Zr6Al2GaN3 (C2/m)

Zr6Al2GaN3 was built from Zr2GaN (R-3m) by replacing 66.7% of the Ga by Al in an ordered pattern.

Structure relaxed by r2SCAN in a DFT program. Relaxed separately: the hybrid HSE06, PBEsol and the machine-learned potential SevenNet-0.

Computing times, on virtual CPUs of a shared AMD EPYC server
Method | k-points | One run
r2SCAN | 6×6×4 | 70 s on 1 CPU
PBEsol | 6×6×4 | 45 s on 1 CPU
HSE06 | 6×6×4 | 69 s on 4 CPUs
SevenNet-0 | n/a | under 1 s on 1 CPU
One run is the wall time to compute the 12-atom cell from scratch, at fixed geometry with those k-points, plus any analysis of its bands, orbitals and charges, which differs between methods.

HSE06 tends to make a metal's bands too wide and its moments too large, so a GGA is often nearer to measurement. The density of states is a broadened average over interpolated bands, and can be 20% or more from the value at the Fermi level itself.

Monoclinic, C2/m (No. 12), with a = 5.622 Å, b = 9.729 Å, c = 7.392 Å, β = 104.6°
N 2d (0, 1/2, 1/2), 4h (0, 0.167, 1/2)
Ga 2a (0, 0, 0)
Al 4g (0, 0.333, 0)
Zr 8j (0.274, 0.166, 0.321), 4i (0.225, 0, 0.679)

Property | Method and value
Formation energy (eV/atom) | r2SCAN gives −1.180, HSE06 gives −1.165, PBEsol gives −1.184, SevenNet-0 gives −1.106
Volume per atom (Å³) | r2SCAN gives 16.30, HSE06 gives 16.15, PBEsol gives 15.97, SevenNet-0 gives 16.65
Bulk modulus (GPa) | HSE06 gives 151, PBEsol gives 148, SevenNet-0 gives 139
Density of states within 0.4 eV of E_F (states/eV per atom) | r2SCAN gives 0.35, HSE06 gives 0.30, PBEsol gives 0.37
Shear modulus (GPa) | HSE06 gives 91, PBEsol gives 84, SevenNet-0 gives 43
Debye temperature from elasticity (K) | HSE06 gives 506, PBEsol gives 485, SevenNet-0 gives 352

It has no band gap in r2SCAN, and the states at the Fermi level are mainly Zr d. It has none in HSE06 either.

At 0 K, r2SCAN finds no imaginary vibration at the zone centre, though SevenNet-0 finds it unstable, with imaginary vibration in a supercell of 48 atoms (down to 31i cm⁻¹). Its r2SCAN energy of mixing from Zr2GaN and Zr2AlN in the R-3m structure is +4 meV/atom.